Relaxed structures from a DFT study of interstitial Al in Dy2O3 (Ia-3)

They can include metastable forms and reference structures, such as a clean host or a free molecule. Learned potentials proposed many of the starting structures, and made any amorphous part.

A periodic cell (AlDy64O96, charge +1), relaxed in r2SCAN:
161
Lattice="-10.5989 -10.5989 0 -10.5989 0 -10.5989 0 -10.5989 -10.5989" pbc="T T T"
Al -20.233 -20.234 -20.234
O -12.241 -12.103 -20.123
O -14.9 -14.447 -19.796
O -17.281 -16.929 -19.671
Dy -13.581 -15.902 -18.514
Dy -12.878 -10.623 -18.539
Dy -15.879 -13.234 -18.186
Dy -10.445 -7.946 -18.152
O -17.248 -14.831 -17.372
O -14.495 -11.624 -17.388
O -16.929 -19.671 -17.282
O -11.62 -12.083 -17.259
O -14.83 -17.372 -17.248
O -9.167 -9.614 -17.207
O -12.045 -9.206 -17.014
O -19.671 -17.282 -16.929
O -14.383 -14.51 -16.928
Dy -13.234 -18.185 -15.879
Dy -15.879 -15.879 -15.88
Dy -10.585 -15.884 -15.877
Dy -18.514 -13.582 -15.902
Dy -13.23 -12.899 -15.878
Dy -15.876 -10.585 -15.884
Dy -5.329 -10.6 -15.921
Dy -10.587 -10.591 -15.844
Dy -7.93 -8.292 -15.836
O -14.447 -19.796 -14.9
O -14.372 -9.222 -14.858
O -17.372 -17.248 -14.831
O -12.084 -14.52 -14.839
O -9.092 -11.965 -14.811
O -11.623 -17.389 -14.495
O -16.927 -14.384 -14.51
O -14.838 -12.084 -14.52
O -9.54 -9.09 -14.465
O -11.632 -6.801 -14.527
O -14.509 -16.928 -14.384
O -19.796 -14.9 -14.448
O -9.222 -14.858 -14.373
O -11.963 -11.652 -14.373
O -6.658 -9.545 -14.385
Dy -15.901 -18.514 -13.582
Dy -10.584 -13.238 -13.564
Dy -3.113 -10.582 -13.343
Dy -12.911 -5.313 -13.267
Dy -18.185 -15.879 -13.235
Dy -12.899 -15.877 -13.23
Dy -13.564 -10.585 -13.238
Dy -8.274 -10.588 -13.215
Dy -10.623 -18.54 -12.879
Dy -5.313 -13.267 -12.911
Dy -15.876 -13.23 -12.899
Dy -10.577 -7.928 -12.882
O -12.103 -20.123 -12.24
O -14.519 -14.839 -12.084
O -20.122 -12.242 -12.104
O -17.258 -11.62 -12.083
O -6.625 -11.634 -12.079
O -11.945 -9.53 -12.08
O -9.206 -6.313 -12.075
O -9.205 -17.015 -12.045
O -11.651 -14.373 -11.964
O -14.81 -9.093 -11.965
O -4.272 -9.086 -11.963
O -6.336 -6.77 -11.956
O -11.651 -3.723 -11.974
O -9.53 -12.08 -11.945
O -14.372 -11.964 -11.652
O -3.724 -11.974 -11.651
O -12.082 -17.26 -11.62
O -17.388 -14.495 -11.624
O -6.801 -14.528 -11.632
O -9.079 -9.206 -11.612
O -12.079 -6.625 -11.634
Dy -15.883 -15.877 -10.585
Dy -10.591 -15.844 -10.587
Dy -13.237 -13.564 -10.584
Dy -18.538 -12.879 -10.624
Dy -7.928 -12.882 -10.578
Dy -15.843 -10.587 -10.592
Dy -10.579 -10.579 -10.579
Dy -5.269 -10.6 -10.575
Dy -13.215 -8.274 -10.588
Dy -2.649 -8.292 -10.63
Dy -7.928 -7.588 -10.579
Dy -15.921 -5.33 -10.6
Dy -10.575 -5.269 -10.6
Dy -13.343 -3.113 -10.582
Dy -7.945 -18.152 -10.445
O -17.204 -9.167 -9.614
O -3.779 -6.664 -9.564
O -9.09 -14.465 -9.541
O -12.079 -11.945 -9.53
O -0.85 -9.371 -9.46
O -6.752 -9.217 -9.543
O -14.384 -6.658 -9.545
O -9.106 -3.847 -9.523
O -9.464 -0.852 -9.374
O -9.613 -17.206 -9.168
O -14.858 -14.373 -9.222
O -6.313 -12.075 -9.207
O -17.014 -12.045 -9.206
O -11.611 -9.08 -9.206
O -9.543 -6.752 -9.218
O -11.964 -14.811 -9.093
O -9.206 -11.612 -9.08
O -14.464 -9.541 -9.09
O -3.847 -9.523 -9.106
O -6.654 -6.327 -9.081
O -11.963 -4.272 -9.087
Dy -10.588 -13.215 -8.274
Dy -15.835 -7.93 -8.293
Dy -5.274 -7.931 -8.284
Dy -10.63 -2.65 -8.292
Dy -8.292 -15.836 -7.93
Dy -12.881 -10.578 -7.928
Dy -7.588 -10.579 -7.928
Dy -18.15 -10.445 -7.945
Dy -8.284 -5.274 -7.931
Dy -2.974 -5.281 -7.948
Dy -10.578 -7.928 -7.588
Dy -5.323 -2.629 -7.609
O -14.527 -11.632 -6.801
O -9.217 -9.543 -6.752
O -11.955 -6.336 -6.77
O -1.353 -6.338 -6.816
O -6.673 -4.234 -6.779
O -9.545 -14.385 -6.658
O -6.326 -9.081 -6.654
O -4.234 -6.779 -6.673
O -9.563 -3.779 -6.664
O -11.633 -12.079 -6.625
O -6.769 -11.956 -6.337
O -12.075 -9.207 -6.313
O -9.081 -6.654 -6.327
O -3.812 -3.911 -6.347
O -6.815 -1.354 -6.338
Dy -10.599 -15.922 -5.33
Dy -13.267 -12.911 -5.314
Dy -10.6 -10.575 -5.269
Dy -7.931 -8.284 -5.274
Dy -2.628 -7.609 -5.323
Dy -5.297 -5.297 -5.297
Dy -7.948 -2.975 -5.281
O -9.086 -11.963 -4.273
O -1.509 -3.957 -4.293
O -6.778 -6.673 -4.234
O -4.292 -1.509 -3.957
O -6.347 -3.812 -3.911
O -6.664 -9.564 -3.779
O -9.523 -9.106 -3.847
O -3.91 -6.347 -3.813
O -11.973 -11.651 -3.723
Dy -10.581 -13.344 -3.114
Dy -5.281 -7.948 -2.974
Dy -8.291 -10.631 -2.65
Dy -7.608 -5.323 -2.629
O -3.957 -4.293 -1.509
O -6.338 -6.815 -1.354
O -9.373 -9.464 -0.851
Dy -0.555 -0.558 -0.558

A periodic cell (AlDy64O96, charge -1), relaxed in r2SCAN:
161
Lattice="-10.5989 -10.5989 0 -10.5989 0 -10.5989 0 -10.5989 -10.5989" pbc="T T T"
O -12.114 -12.014 -20.208
O -14.858 -14.412 -19.82
O -17.247 -16.931 -19.689
Dy -13.593 -15.905 -18.538
Dy -12.835 -10.633 -18.527
Al -9.723 -10.82 -18.39
Dy -10.633 -7.944 -18.251
Dy -15.903 -13.248 -18.202
O -8.918 -9.325 -17.739
O -17.281 -14.859 -17.379
O -14.569 -11.653 -17.375
O -14.827 -17.388 -17.269
O -16.738 -19.686 -17.223
O -11.903 -12.361 -17.175
O -19.691 -17.261 -16.914
O -14.452 -14.57 -16.936
O -12.1 -9.238 -16.88
Dy -13.24 -18.216 -15.89
Dy -15.921 -15.934 -15.906
Dy -18.541 -13.593 -15.89
Dy -7.905 -8.311 -15.943
Dy -10.579 -5.314 -15.895
Dy -13.369 -13.014 -15.81
Dy -10.685 -10.758 -15.839
O -17.409 -17.3 -14.851
O -14.409 -9.219 -14.855
O -14.338 -19.826 -14.793
O -12.113 -14.586 -14.807
O -9.126 -12.009 -14.755
O -9.544 -9.151 -14.625
O -11.667 -17.427 -14.509
O -16.923 -14.418 -14.518
O -14.922 -12.055 -14.482
O -11.639 -6.8 -14.528
O -14.545 -16.958 -14.397
O -19.807 -14.856 -14.391
O -9.229 -14.859 -14.421
O -11.996 -11.724 -14.359
O -6.649 -9.573 -14.411
Dy -15.898 -18.568 -13.58
Dy -10.594 -13.307 -13.553
Dy -13.583 -10.591 -13.265
Dy -8.271 -10.622 -13.26
Dy -12.895 -5.306 -13.255
Dy -18.193 -15.902 -13.246
Dy -12.932 -15.925 -13.227
Dy -2.961 -10.624 -13.212
Dy -10.568 -7.962 -12.951
Dy -10.595 -18.539 -12.894
Dy -5.305 -13.263 -12.929
Dy -15.909 -13.249 -12.887
O -11.978 -20.128 -12.114
O -9.217 -16.925 -12.092
O -14.539 -14.855 -12.083
O -6.665 -11.658 -12.097
O -17.255 -11.629 -12.082
O -11.939 -9.554 -12.122
O -9.208 -6.356 -12.108
O -20.156 -12.091 -11.951
O -14.798 -9.08 -11.988
O -4.295 -9.149 -11.98
O -6.33 -6.794 -11.968
O -11.64 -3.815 -11.978
O -11.651 -14.427 -11.944
O -9.552 -12.118 -11.948
O -6.791 -14.531 -11.652
O -14.358 -11.978 -11.667
O -9.086 -9.234 -11.68
O -12.048 -6.676 -11.664
O -12.097 -17.262 -11.64
O -17.413 -14.515 -11.631
O -3.809 -11.999 -11.635
Dy -7.931 -18.227 -10.583
Dy -10.588 -15.916 -10.588
Dy -13.235 -13.602 -10.59
Dy -18.523 -12.85 -10.577
Dy -7.94 -12.918 -10.598
Dy -15.818 -10.579 -10.647
Dy -10.578 -10.611 -10.613
Dy -5.284 -10.626 -10.579
Dy -0.051 -10.552 -10.592
Dy -13.191 -8.281 -10.614
Dy -2.709 -8.26 -10.626
Dy -7.94 -7.618 -10.604
Dy -10.574 -5.28 -10.614
Dy -5.316 -5.288 -10.576
Dy -13.251 -3.019 -10.605
O -12.073 -11.981 -9.56
O -17.225 -9.172 -9.616
O -6.802 -9.239 -9.557
O -14.366 -6.664 -9.576
O -3.832 -6.666 -9.556
O -9.09 -14.531 -9.547
O -9.13 -3.838 -9.519
O -1.152 -8.928 -9.308
O -8.88 -0.6 -9.349
O -9.538 -17.384 -9.223
O -14.813 -14.438 -9.217
O -16.762 -12.134 -9.243
O -6.353 -12.11 -9.22
O -11.599 -9.103 -9.241
O -9.545 -6.78 -9.239
O -11.955 -14.863 -9.088
O -9.219 -11.644 -9.107
O -14.457 -9.555 -9.117
O -3.931 -9.568 -9.094
O -6.681 -6.358 -9.109
O -11.988 -4.325 -9.119
Dy -10.578 -13.258 -8.292
Dy -5.297 -7.967 -8.289
Dy -15.82 -7.918 -8.325
Dy -10.716 -2.743 -8.149
Dy -12.862 -10.603 -7.952
Dy -8.287 -15.911 -7.94
Dy -17.726 -10.623 -7.921
Dy -7.608 -10.605 -7.947
Dy -8.3 -5.299 -7.948
Dy -2.977 -5.33 -7.948
Dy -10.586 -7.946 -7.608
Dy -5.206 -2.704 -7.567
O -14.439 -11.651 -6.785
O -9.223 -9.563 -6.795
O -11.967 -6.358 -6.787
O -1.367 -6.342 -6.784
O -6.675 -4.25 -6.823
O -9.546 -14.405 -6.663
O -11.594 -12.098 -6.666
O -6.355 -9.103 -6.672
O -4.262 -6.799 -6.672
O -9.612 -3.944 -6.665
O -6.814 -11.974 -6.341
O -12.078 -9.227 -6.345
O -9.093 -6.705 -6.349
O -3.761 -3.955 -6.326
O -6.553 -1.412 -6.254
Dy -8.034 -2.881 -5.43
Dy -13.188 -12.923 -5.291
Dy -10.579 -10.596 -5.287
Dy -5.301 -10.593 -5.307
Dy -7.944 -8.297 -5.295
Dy -2.649 -7.607 -5.3
Dy -10.593 -5.344 -5.262
Dy -5.325 -5.284 -5.293
Dy -15.78 -10.615 -5.229
O -6.793 -6.668 -4.258
O -9.083 -11.968 -4.236
O -1.466 -3.936 -4.241
O -6.368 -3.774 -3.958
O -9.551 -9.096 -3.925
O -4.177 -1.528 -3.904
O -11.938 -11.652 -3.793
O -6.674 -9.541 -3.787
O -3.932 -6.335 -3.806
Dy -10.573 -13.249 -2.973
Dy -5.298 -7.938 -2.992
Dy -7.61 -5.278 -2.675
Dy -8.291 -10.583 -2.627
O -3.933 -4.273 -1.513
O -6.345 -6.795 -1.373
O -9.111 -9.191 -1.067
Dy -5.303 -5.298 -0.012

A periodic cell (AlDy64O96, atomic moments summing to 0.7 μB), relaxed in r2SCAN:
161
Lattice="-10.5989 -10.5989 0 -10.5989 0 -10.5989 0 -10.5989 -10.5989" pbc="T T T"
Al -20.226 -20.226 -20.226
O -12.228 -12.082 -20.092
O -14.865 -14.413 -19.823
O -17.267 -16.914 -19.666
Dy -13.572 -15.878 -18.537
Dy -12.881 -10.615 -18.536
Dy -15.876 -13.235 -18.2
Dy -10.443 -7.939 -18.144
O -17.248 -14.822 -17.365
O -14.499 -11.622 -17.387
O -16.913 -19.666 -17.268
O -11.619 -12.083 -17.253
O -14.822 -17.365 -17.248
O -9.16 -9.607 -17.198
O -12.041 -9.204 -17
O -19.666 -17.268 -16.914
O -14.385 -14.507 -16.935
Dy -13.234 -18.199 -15.876
Dy -15.879 -15.879 -15.88
Dy -10.589 -15.885 -15.883
Dy -18.536 -13.573 -15.878
Dy -13.233 -12.899 -15.883
Dy -15.882 -10.589 -15.886
Dy -5.304 -10.599 -15.898
Dy -10.586 -10.59 -15.847
Dy -7.921 -8.289 -15.831
O -14.413 -19.823 -14.865
O -14.374 -9.227 -14.861
O -17.365 -17.248 -14.822
O -12.09 -14.521 -14.842
O -9.098 -11.971 -14.815
O -11.622 -17.387 -14.5
O -16.934 -14.385 -14.507
O -14.842 -12.09 -14.521
O -9.54 -9.091 -14.469
O -11.63 -6.809 -14.53
O -14.506 -16.935 -14.385
O -19.823 -14.866 -14.413
O -9.227 -14.862 -14.374
O -11.967 -11.654 -14.376
O -6.655 -9.547 -14.378
Dy -15.878 -18.537 -13.573
Dy -10.589 -13.242 -13.569
Dy -3.056 -10.672 -13.279
Dy -12.903 -5.337 -13.263
Dy -18.199 -15.876 -13.235
Dy -12.898 -15.882 -13.233
Dy -13.569 -10.589 -13.242
Dy -8.285 -10.592 -13.22
Dy -10.615 -18.535 -12.881
Dy -5.337 -13.263 -12.903
Dy -15.882 -13.233 -12.899
Dy -10.579 -7.939 -12.882
O -12.082 -20.091 -12.228
O -14.521 -14.842 -12.09
O -20.091 -12.229 -12.082
O -17.253 -11.62 -12.083
O -6.676 -11.632 -12.077
O -11.948 -9.548 -12.085
O -9.2 -6.338 -12.076
O -9.204 -17 -12.041
O -11.653 -14.376 -11.967
O -14.814 -9.098 -11.971
O -4.26 -9.102 -11.951
O -6.328 -6.777 -11.956
O -11.621 -3.896 -12.001
O -9.548 -12.085 -11.948
O -14.376 -11.967 -11.654
O -12.083 -17.253 -11.62
O -17.386 -14.5 -11.622
O -6.809 -14.53 -11.63
O -3.896 -12.001 -11.622
O -9.081 -9.214 -11.612
O -12.077 -6.676 -11.632
Dy -13.279 -3.056 -10.672
Dy -15.885 -15.883 -10.589
Dy -10.59 -15.848 -10.586
Dy -13.242 -13.569 -10.589
Dy -18.535 -12.881 -10.615
Dy -7.939 -12.882 -10.579
Dy -15.847 -10.586 -10.59
Dy -10.582 -10.583 -10.583
Dy -5.296 -10.599 -10.579
Dy -13.22 -8.285 -10.592
Dy -2.643 -8.292 -10.624
Dy -7.925 -7.595 -10.58
Dy -15.898 -5.304 -10.599
Dy -10.579 -5.296 -10.6
Dy -7.938 -18.145 -10.443
O -17.197 -9.16 -9.607
O -3.78 -6.665 -9.564
O -9.091 -14.468 -9.54
O -12.085 -11.948 -9.548
O -6.772 -9.21 -9.525
O -14.378 -6.655 -9.547
O -9.101 -3.858 -9.524
O -0.848 -9.312 -9.407
O -9.407 -0.849 -9.313
O -9.607 -17.198 -9.161
O -14.862 -14.374 -9.227
O -6.338 -12.076 -9.2
O -17 -12.041 -9.204
O -11.612 -9.081 -9.214
O -9.525 -6.772 -9.21
O -11.971 -14.814 -9.098
O -9.214 -11.613 -9.082
O -14.468 -9.54 -9.091
O -3.858 -9.524 -9.101
O -6.651 -6.324 -9.082
O -11.95 -4.26 -9.102
Dy -10.591 -13.22 -8.285
Dy -15.831 -7.921 -8.289
Dy -5.276 -7.934 -8.284
Dy -10.624 -2.643 -8.292
Dy -8.288 -15.831 -7.921
Dy -12.882 -10.578 -7.939
Dy -7.595 -10.58 -7.925
Dy -18.144 -10.443 -7.939
Dy -8.284 -5.276 -7.935
Dy -2.976 -5.285 -7.949
Dy -10.58 -7.925 -7.595
Dy -5.326 -2.629 -7.608
O -14.53 -11.63 -6.809
O -9.21 -9.525 -6.772
O -11.956 -6.329 -6.777
O -1.354 -6.325 -6.805
O -6.677 -4.237 -6.782
O -9.547 -14.378 -6.655
O -11.632 -12.077 -6.676
O -6.324 -9.082 -6.652
O -4.237 -6.782 -6.677
O -9.564 -3.78 -6.665
O -3.824 -3.919 -6.363
O -6.777 -11.956 -6.329
O -12.076 -9.2 -6.338
O -9.082 -6.652 -6.324
O -6.805 -1.354 -6.326
Dy -10.599 -15.898 -5.305
Dy -13.263 -12.903 -5.338
Dy -10.599 -10.579 -5.296
Dy -7.934 -8.284 -5.276
Dy -2.629 -7.608 -5.326
Dy -5.296 -5.296 -5.296
Dy -7.949 -2.976 -5.285
O -9.102 -11.951 -4.261
O -1.529 -3.95 -4.289
O -6.782 -6.677 -4.237
O -4.289 -1.53 -3.95
O -12.001 -11.622 -3.896
O -9.524 -9.101 -3.858
O -6.362 -3.824 -3.919
O -6.664 -9.564 -3.781
O -3.919 -6.363 -3.824
Dy -10.672 -13.279 -3.056
Dy -5.285 -7.949 -2.976
Dy -8.292 -10.624 -2.643
Dy -7.608 -5.326 -2.629
O -3.95 -4.289 -1.53
O -6.325 -6.805 -1.354
O -9.312 -9.408 -0.848
Dy -0.52 -0.521 -0.521

A periodic cell (AlDy64O96, charge +2, atomic moments summing to 0.6 μB), relaxed in r2SCAN:
161
Lattice="-10.5989 -10.5989 0 -10.5989 0 -10.5989 0 -10.5989 -10.5989" pbc="T T T"
O -12.083 -12.026 -20.15
O -14.851 -14.415 -19.824
O -17.27 -16.957 -19.721
Al -10.188 -10.564 -18.603
Dy -13.552 -15.863 -18.513
Dy -13.018 -10.64 -18.546
Dy -15.901 -13.283 -18.211
Dy -10.606 -7.737 -18.165
O -11.094 -11.648 -17.573
O -9.196 -9.593 -17.542
O -17.275 -14.867 -17.408
O -14.46 -11.698 -17.364
O -16.878 -19.694 -17.282
O -14.828 -17.399 -17.278
O -19.687 -17.293 -16.956
O -12.095 -9.178 -16.983
O -14.501 -14.554 -16.889
Dy -13.219 -18.217 -15.913
Dy -21.171 -15.868 -15.872
Dy -15.912 -15.937 -15.906
Dy -18.52 -13.593 -15.908
Dy -13.293 -13.053 -15.876
Dy -15.884 -10.608 -15.89
Dy -7.871 -8.282 -15.904
Dy -10.652 -10.501 -15.693
O -17.403 -17.3 -14.851
O -9.116 -11.925 -14.858
O -14.375 -9.236 -14.874
O -14.368 -19.83 -14.841
O -12.101 -14.544 -14.8
O -9.48 -9.049 -14.552
O -11.63 -17.395 -14.535
O -16.932 -14.423 -14.526
O -14.847 -12.127 -14.539
O -11.988 -11.69 -14.482
O -11.62 -6.808 -14.548
O -14.52 -16.956 -14.407
O -19.794 -14.864 -14.409
O -9.218 -14.833 -14.416
O -6.635 -9.559 -14.422
Dy -15.879 -18.544 -13.599
Dy -10.575 -13.268 -13.588
Dy -13.577 -10.608 -13.268
Dy -2.979 -10.62 -13.274
Dy -12.891 -5.305 -13.262
Dy -18.178 -15.904 -13.249
Dy -12.901 -15.919 -13.244
Dy -8.238 -10.601 -13.241
Dy -10.562 -18.533 -12.941
Dy -15.875 -13.267 -12.917
Dy -5.279 -13.268 -12.919
Dy -10.563 -7.937 -12.913
O -11.927 -9.579 -12.152
O -11.982 -20.131 -12.076
O -9.208 -16.962 -12.107
O -14.51 -14.863 -12.094
O -17.236 -11.659 -12.096
O -6.63 -11.638 -12.103
O -9.179 -6.367 -12.121
O -11.627 -14.402 -11.975
O -20.075 -12.171 -11.992
O -9.515 -12.103 -11.988
O -14.806 -9.108 -12.001
O -4.228 -9.076 -11.972
O -6.308 -6.793 -11.975
O -11.621 -3.801 -12.009
O -6.776 -14.53 -11.659
O -14.364 -11.98 -11.674
O -3.774 -11.969 -11.651
O -9.063 -9.235 -11.661
O -12.054 -6.685 -11.686
O -12.064 -17.285 -11.638
O -17.384 -14.528 -11.627
Dy -15.828 -10.593 -10.651
Dy -2.696 -8.261 -10.681
Dy -10.555 -5.322 -10.659
Dy -7.943 -18.234 -10.613
Dy -15.875 -15.896 -10.604
Dy -10.571 -15.87 -10.627
Dy -13.221 -13.588 -10.607
Dy -18.488 -12.935 -10.597
Dy -7.922 -12.909 -10.606
Dy -10.569 -10.608 -10.614
Dy -5.286 -10.62 -10.615
Dy -13.207 -8.283 -10.618
Dy -7.912 -7.621 -10.607
Dy -15.885 -5.316 -10.61
Dy -13.251 -3.038 -10.625
O -9.072 -14.524 -9.566
O -12.063 -11.976 -9.565
O -17.307 -9.216 -9.6
O -6.737 -9.231 -9.56
O -14.369 -6.67 -9.574
O -3.768 -6.672 -9.572
O -9.118 -3.902 -9.542
O -11.609 -9.106 -9.257
O -9.509 -6.795 -9.251
O -9.579 -17.38 -9.239
O -14.83 -14.399 -9.234
O -16.883 -12.101 -9.239
O -6.304 -12.088 -9.236
O -11.992 -4.393 -9.245
O -11.945 -14.858 -9.114
O -9.195 -11.647 -9.116
O -14.486 -9.558 -9.126
O -3.822 -9.516 -9.145
O -6.633 -6.351 -9.103
O -9.187 -0.918 -9.053
O -0.573 -9.467 -9
Dy -10.573 -13.246 -8.297
Dy -15.825 -7.912 -8.331
Dy -5.278 -7.933 -8.292
Dy -10.716 -2.901 -8.261
Dy -8.262 -15.877 -7.976
Dy -17.91 -10.592 -7.971
Dy -12.872 -10.597 -7.965
Dy -7.581 -10.599 -7.957
Dy -8.252 -5.313 -7.951
Dy -2.989 -5.266 -7.959
Dy -10.571 -7.95 -7.63
Dy -5.246 -2.673 -7.593
O -14.488 -11.64 -6.801
O -9.194 -9.553 -6.807
O -11.954 -6.383 -6.81
O -1.379 -6.264 -6.778
O -6.644 -4.247 -6.799
O -9.531 -14.412 -6.676
O -11.61 -12.099 -6.673
O -6.3 -9.111 -6.683
O -4.242 -6.774 -6.688
O -9.492 -3.819 -6.682
O -6.762 -11.977 -6.359
O -12.065 -9.238 -6.356
O -9.085 -6.668 -6.362
O -3.778 -3.916 -6.339
O -6.718 -1.373 -6.331
Dy -13.209 -12.905 -5.31
Dy -15.83 -10.607 -5.282
Dy -10.562 -10.593 -5.316
Dy -7.927 -8.281 -5.319
Dy -2.663 -7.585 -5.301
Dy -10.618 -5.276 -5.343
Dy -5.293 -5.288 -5.298
Dy -7.937 -2.969 -5.311
O -9.068 -11.975 -4.265
O -6.774 -6.669 -4.262
O -1.466 -3.928 -4.266
O -9.515 -9.105 -3.937
O -6.338 -3.791 -3.936
O -4.215 -1.502 -3.928
O -11.93 -11.633 -3.782
O -6.635 -9.556 -3.816
O -3.914 -6.342 -3.811
Dy -10.567 -13.274 -3.024
Dy -5.281 -7.941 -2.998
Dy -8.229 -10.61 -2.687
Dy -7.598 -5.3 -2.666
O -3.916 -4.271 -1.513
O -6.345 -6.816 -1.38
O -9.114 -9.281 -1.07
Dy -10.646 -10.733 -0.256

A periodic cell (AlDy64O96, atomic moments summing to 0.6 μB), relaxed in r2SCAN:
161
Lattice="-10.5989 -10.5989 0 -10.5989 0 -10.5989 0 -10.5989 -10.5989" pbc="T T T"
O -14.883 -14.406 -19.818
O -12.457 -11.861 -19.832
O -17.258 -16.943 -19.746
Dy -13.61 -15.89 -18.555
Dy -13.058 -10.464 -18.4
Dy -15.888 -13.234 -18.207
Dy -10.588 -7.958 -18.211
O -17.254 -14.864 -17.428
O -9.218 -9.562 -17.403
O -16.938 -19.699 -17.29
O -14.855 -17.39 -17.283
O -14.581 -11.631 -17.322
O -11.672 -12.058 -17.195
O -19.677 -17.282 -16.986
O -14.396 -14.518 -16.943
O -12.036 -9.172 -16.854
Dy -18.513 -13.62 -15.963
Dy -13.248 -18.203 -15.914
Dy -15.892 -15.9 -15.902
Dy -13.256 -12.905 -15.873
Dy -10.581 -10.6 -15.887
Dy -7.929 -8.29 -15.911
O -14.395 -19.821 -14.868
O -17.398 -17.261 -14.858
O -12.087 -14.531 -14.863
O -14.42 -9.221 -14.877
O -9.091 -11.981 -14.849
O -16.932 -14.397 -14.554
O -11.627 -6.786 -14.555
O -11.627 -17.406 -14.55
O -19.798 -14.897 -14.528
O -14.85 -12.08 -14.516
O -9.521 -9.104 -14.539
O -14.517 -16.942 -14.418
O -9.225 -14.861 -14.435
O -11.96 -11.647 -14.378
O -6.657 -9.551 -14.419
Dy -15.898 -18.535 -13.598
Dy -10.59 -13.255 -13.595
Dy -18.234 -15.888 -13.254
Dy -12.898 -15.903 -13.257
Dy -13.579 -10.593 -13.264
Dy -8.267 -10.612 -13.261
Dy -2.983 -10.599 -13.263
Dy -12.891 -5.293 -13.296
Dy -10.591 -7.984 -12.96
Dy -10.608 -18.58 -12.911
Dy -15.864 -13.256 -12.928
Dy -5.287 -13.239 -12.916
O -11.997 -20.154 -12.069
O -9.227 -16.984 -12.118
O -14.507 -14.848 -12.101
O -19.933 -12.462 -12.136
O -17.223 -11.636 -12.068
O -6.663 -11.644 -12.1
O -11.955 -9.564 -12.108
O -9.255 -6.398 -12.095
O -11.348 -3.954 -12.123
O -11.621 -14.419 -11.983
O -9.537 -12.105 -11.977
O -14.83 -9.081 -11.998
O -4.265 -9.091 -11.983
O -6.354 -6.778 -11.981
O -12.101 -17.28 -11.656
O -17.347 -14.52 -11.718
O -6.768 -14.529 -11.655
O -14.374 -11.957 -11.658
O -3.827 -11.934 -11.661
O -9.09 -9.242 -11.668
O -12.165 -6.719 -11.724
Al -10.465 -2.769 -11.115
Dy -7.95 -18.237 -10.626
Dy -10.598 -15.915 -10.613
Dy -13.23 -13.587 -10.616
Dy -7.931 -12.908 -10.606
Dy -15.858 -10.555 -10.618
Dy -10.58 -10.6 -10.615
Dy -5.309 -10.574 -10.599
Dy -13.254 -8.312 -10.617
Dy -2.702 -8.254 -10.593
Dy -7.928 -7.623 -10.626
Dy -10.721 -5.57 -10.55
Dy -15.869 -5.303 -10.629
Dy -5.338 -5.246 -10.559
Dy -18.275 -12.954 -10.492
Dy -0.14 -10.564 -10.491
Dy -13.307 -2.852 -10.52
O -9.408 -3.8 -10.015
O -9.091 -14.537 -9.591
O -12.08 -11.959 -9.573
O -17.382 -9.204 -9.57
O -6.817 -9.231 -9.552
O -14.38 -6.667 -9.571
O -3.832 -6.644 -9.543
O -9.539 -17.418 -9.251
O -11.612 -9.071 -9.251
O -14.796 -14.38 -9.234
O -6.331 -12.085 -9.232
O -16.812 -11.948 -9.19
O -1.119 -9.062 -9.192
O -9.51 -6.789 -9.215
O -11.951 -14.861 -9.118
O -9.212 -11.647 -9.112
O -14.504 -9.522 -9.113
O -3.995 -9.489 -9.089
O -6.698 -6.37 -9.113
O -12.012 -4.26 -9.145
O -9.238 -1.055 -9.139
Dy -10.588 -13.252 -8.317
Dy -15.895 -7.937 -8.308
Dy -5.341 -7.917 -8.266
Dy -10.741 -2.554 -8.265
Dy -8.272 -15.907 -7.999
Dy -18.195 -10.585 -7.962
Dy -12.908 -10.598 -7.975
Dy -7.607 -10.596 -7.954
Dy -2.987 -5.292 -7.962
Dy -8.251 -5.197 -8.032
Dy -10.578 -7.935 -7.606
Dy -5.368 -2.713 -7.648
O -14.533 -11.64 -6.832
O -9.221 -9.527 -6.809
O -1.371 -6.358 -6.833
O -11.966 -6.334 -6.824
O -9.57 -3.78 -6.776
O -9.543 -14.416 -6.722
O -11.639 -12.093 -6.704
O -4.252 -6.79 -6.663
O -6.697 -4.329 -6.711
O -6.36 -9.098 -6.646
O -6.801 -11.973 -6.364
O -12.094 -9.211 -6.38
O -9.069 -6.633 -6.374
O -3.833 -3.93 -6.363
O -6.805 -1.383 -6.355
Dy -10.582 -15.942 -5.375
Dy -13.295 -12.887 -5.37
Dy -10.603 -10.563 -5.351
Dy -15.894 -10.604 -5.327
Dy -5.346 -10.605 -5.266
Dy -7.962 -8.268 -5.293
Dy -2.651 -7.59 -5.294
Dy -10.588 -5.296 -5.336
Dy -5.299 -5.298 -5.283
Dy -7.954 -3.002 -5.317
O -9.095 -11.965 -4.351
O -1.508 -3.938 -4.354
O -6.791 -6.676 -4.24
O -11.986 -11.615 -3.89
O -9.555 -9.128 -3.925
O -6.349 -3.796 -3.917
O -4.255 -1.493 -3.947
O -6.704 -9.562 -3.763
O -3.915 -6.34 -3.782
Dy -10.584 -13.267 -3.318
Dy -5.301 -7.948 -2.998
Dy -7.61 -5.3 -2.656
Dy -8.284 -10.654 -2.642
O -3.846 -4.202 -1.491
O -6.341 -6.798 -1.384
O -9.145 -9.33 -1.031
